Relaxed structures: HfTiZnIn

In HfTiZnIn, every Hf atom was replaced by Zr or Nb. Each began in the structure of HfTiZnIn, and the atoms and the lattice relaxed within its symmetry.

HfTiZnIn (P4mm), relaxed in PBEsol (our DFT code):
{"group": "P4mm", "cell": {"a": 2.949, "c": 8.212}, "sites": [["Hf", "1a", 0, 0, 0.0006], ["In", "1b", 0.5, 0.5, 0.7154], ["Ti", "1a", 0, 0, 0.4517], ["Zn", "1b", 0.5, 0.5, 0.2374]]}

HfTiZnIn (P4mm), relaxed in LDA (GPAW):
{"group": "P4mm", "cell": {"a": 2.92, "c": 8.078}, "sites": [["Hf", "1a", 0, 0, 0.0007], ["In", "1b", 0.5, 0.5, 0.7153], ["Ti", "1a", 0, 0, 0.4518], ["Zn", "1b", 0.5, 0.5, 0.2374]]}

HfTiZnIn (P4mm), relaxed in r2SCAN-L (VASP):
{"group": "P4mm", "cell": {"a": 2.992, "c": 8.251}, "sites": [["Hf", "1a", 0, 0, 0.0007], ["In", "1b", 0.5, 0.5, 0.7155], ["Ti", "1a", 0, 0, 0.4521], ["Zn", "1b", 0.5, 0.5, 0.2369]]}

HfTiZnIn (P4mm), relaxed in TPSS (VASP):
{"group": "P4mm", "cell": {"a": 2.961, "c": 8.233}, "sites": [["Hf", "1a", 0, 0, 0.0009], ["In", "1b", 0.5, 0.5, 0.7158], ["Ti", "1a", 0, 0, 0.4517], ["Zn", "1b", 0.5, 0.5, 0.2369]]}

HfTiZnIn (P4mm), relaxed in HISS (our DFT code):
{"group": "P4mm", "cell": {"a": 2.999, "c": 8.203}, "sites": [["Hf", "1a", 0, 0, 0.9952], ["In", "1b", 0.5, 0.5, 0.7151], ["Ti", "1a", 0, 0, 0.458], ["Zn", "1b", 0.5, 0.5, 0.2368]]}

HfTiZnIn (P4mm), relaxed in HSE06 (our DFT code):
{"group": "P4mm", "cell": {"a": 3.013, "c": 8.16}, "sites": [["Hf", "1a", 0, 0, 0.9961], ["In", "1b", 0.5, 0.5, 0.7145], ["Ti", "1a", 0, 0, 0.4567], ["Zn", "1b", 0.5, 0.5, 0.2379]]}

ZrTiZnIn (P4mm), relaxed in PBEsol (our DFT code):
{"group": "P4mm", "cell": {"a": 2.962, "c": 8.231}, "sites": [["In", "1b", 0.5, 0.5, 0.7137], ["Ti", "1a", 0, 0, 0.4512], ["Zn", "1b", 0.5, 0.5, 0.2402], ["Zr", "1a", 0, 0, 0.0001]]}

ZrTiZnIn (P4mm), relaxed in LDA (GPAW):
{"group": "P4mm", "cell": {"a": 2.931, "c": 8.102}, "sites": [["In", "1b", 0.5, 0.5, 0.7134], ["Ti", "1a", 0, 0, 0.4514], ["Zn", "1b", 0.5, 0.5, 0.2403], ["Zr", "1a", 0, 0, 0.0001]]}

ZrTiZnIn (P4mm), relaxed in r2SCAN-L (VASP):
{"group": "P4mm", "cell": {"a": 3.006, "c": 8.295}, "sites": [["In", "1b", 0.5, 0.5, 0.7132], ["Ti", "1a", 0, 0, 0.4511], ["Zn", "1b", 0.5, 0.5, 0.2405], ["Zr", "1a", 0, 0, 0.0004]]}

ZrTiZnIn (P4mm), relaxed in TPSS (VASP):
{"group": "P4mm", "cell": {"a": 2.977, "c": 8.26}, "sites": [["In", "1b", 0.5, 0.5, 0.7137], ["Ti", "1a", 0, 0, 0.4511], ["Zn", "1b", 0.5, 0.5, 0.2401], ["Zr", "1a", 0, 0, 0.0003]]}

ZrTiZnIn (P4mm), relaxed in HISS (our DFT code):
{"group": "P4mm", "cell": {"a": 3.009, "c": 8.223}, "sites": [["In", "1b", 0.5, 0.5, 0.7134], ["Ti", "1a", 0, 0, 0.4581], ["Zn", "1b", 0.5, 0.5, 0.2398], ["Zr", "1a", 0, 0, 0.9939]]}

ZrTiZnIn (P4mm), relaxed in HSE06 (our DFT code):
{"group": "P4mm", "cell": {"a": 3.025, "c": 8.156}, "sites": [["In", "1b", 0.5, 0.5, 0.713], ["Ti", "1a", 0, 0, 0.4563], ["Zn", "1b", 0.5, 0.5, 0.2409], ["Zr", "1a", 0, 0, 0.995]]}

NbTiZnIn (P4mm), relaxed in PBEsol (our DFT code):
{"group": "P4mm", "cell": {"a": 2.872, "c": 8.193}, "sites": [["In", "1b", 0.5, 0.5, 0.7224], ["Nb", "1a", 0, 0, 0.9986], ["Ti", "1a", 0, 0, 0.4527], ["Zn", "1b", 0.5, 0.5, 0.2315]]}

NbTiZnIn (P4mm), relaxed in LDA (GPAW):
{"group": "P4mm", "cell": {"a": 2.843, "c": 8.076}, "sites": [["In", "1b", 0.5, 0.5, 0.7221], ["Nb", "1a", 0, 0, 0.999], ["Ti", "1a", 0, 0, 0.4523], ["Zn", "1b", 0.5, 0.5, 0.2317]]}

NbTiZnIn (P4mm), relaxed in r2SCAN-L (VASP):
{"group": "P4mm", "cell": {"a": 2.9, "c": 8.301}, "sites": [["In", "1b", 0.5, 0.5, 0.7224], ["Nb", "1a", 0, 0, 0.9987], ["Ti", "1a", 0, 0, 0.4523], ["Zn", "1b", 0.5, 0.5, 0.2318]]}

NbTiZnIn (P4mm), relaxed in TPSS (VASP):
{"group": "P4mm", "cell": {"a": 2.891, "c": 8.224}, "sites": [["In", "1b", 0.5, 0.5, 0.7219], ["Nb", "1a", 0, 0, 0.9984], ["Ti", "1a", 0, 0, 0.4528], ["Zn", "1b", 0.5, 0.5, 0.232]]}

NbTiZnIn (P4mm), relaxed in HISS (our DFT code):
{"group": "P4mm", "cell": {"a": 2.868, "c": 8.374}, "sites": [["In", "1b", 0.5, 0.5, 0.7233], ["Nb", "1a", 0, 0, 0.9961], ["Ti", "1a", 0, 0, 0.4544], ["Zn", "1b", 0.5, 0.5, 0.2314]]}

NbTiZnIn (P4mm), relaxed in HSE06 (our DFT code):
{"group": "P4mm", "cell": {"a": 2.881, "c": 8.354}, "sites": [["In", "1b", 0.5, 0.5, 0.7234], ["Nb", "1a", 0, 0, 0.9966], ["Ti", "1a", 0, 0, 0.4542], ["Zn", "1b", 0.5, 0.5, 0.231]]}

NbTiZnIn (P4mm), held on the lattice of HfTiZnIn, relaxed in r2SCAN (our DFT code):
{"group": "P4mm", "cell": {"a": 2.983, "c": 8.233}, "sites": [["In", "1b", 0.5, 0.5, 0.7235], ["Nb", "1a", 0, 0, 0.0008], ["Ti", "1a", 0, 0, 0.4499], ["Zn", "1b", 0.5, 0.5, 0.231]]}

NbTiZnIn (P4mm), held on the lattice of HfTiZnIn, relaxed in PBEsol (our DFT code):
{"group": "P4mm", "cell": {"a": 2.949, "c": 8.212}, "sites": [["In", "1b", 0.5, 0.5, 0.7235], ["Nb", "1a", 0, 0, 0.9999], ["Ti", "1a", 0, 0, 0.4511], ["Zn", "1b", 0.5, 0.5, 0.2307]]}

NbTiZnIn (P4mm), held on the lattice of HfTiZnIn, relaxed in LDA (GPAW):
{"group": "P4mm", "cell": {"a": 2.92, "c": 8.078}, "sites": [["In", "1b", 0.5, 0.5, 0.7231], ["Nb", "1a", 0, 0, 0.0003], ["Ti", "1a", 0, 0, 0.4508], ["Zn", "1b", 0.5, 0.5, 0.231]]}

NbTiZnIn (P4mm), held on the lattice of HfTiZnIn, relaxed in r2SCAN-L (VASP):
{"group": "P4mm", "cell": {"a": 2.991, "c": 8.252}, "sites": [["In", "1b", 0.5, 0.5, 0.7234], ["Nb", "1a", 0, 0, 0.0006], ["Ti", "1a", 0, 0, 0.45], ["Zn", "1b", 0.5, 0.5, 0.2312]]}

NbTiZnIn (P4mm), held on the lattice of HfTiZnIn, relaxed in TPSS (VASP):
{"group": "P4mm", "cell": {"a": 2.961, "c": 8.233}, "sites": [["In", "1b", 0.5, 0.5, 0.7228], ["Nb", "1a", 0, 0, 0.9996], ["Ti", "1a", 0, 0, 0.4514], ["Zn", "1b", 0.5, 0.5, 0.2314]]}

NbTiZnIn (P4mm), held on the lattice of HfTiZnIn, relaxed in HISS (our DFT code):
{"group": "P4mm", "cell": {"a": 2.998, "c": 8.205}, "sites": [["In", "1b", 0.5, 0.5, 0.7244], ["Nb", "1a", 0, 0, 0.9986], ["Ti", "1a", 0, 0, 0.4516], ["Zn", "1b", 0.5, 0.5, 0.2306]]}

NbTiZnIn (P4mm), held on the lattice of HfTiZnIn, relaxed in HSE06 (our DFT code):
{"group": "P4mm", "cell": {"a": 3.013, "c": 8.159}, "sites": [["In", "1b", 0.5, 0.5, 0.7242], ["Nb", "1a", 0, 0, 0.9992], ["Ti", "1a", 0, 0, 0.4513], ["Zn", "1b", 0.5, 0.5, 0.2304]]}
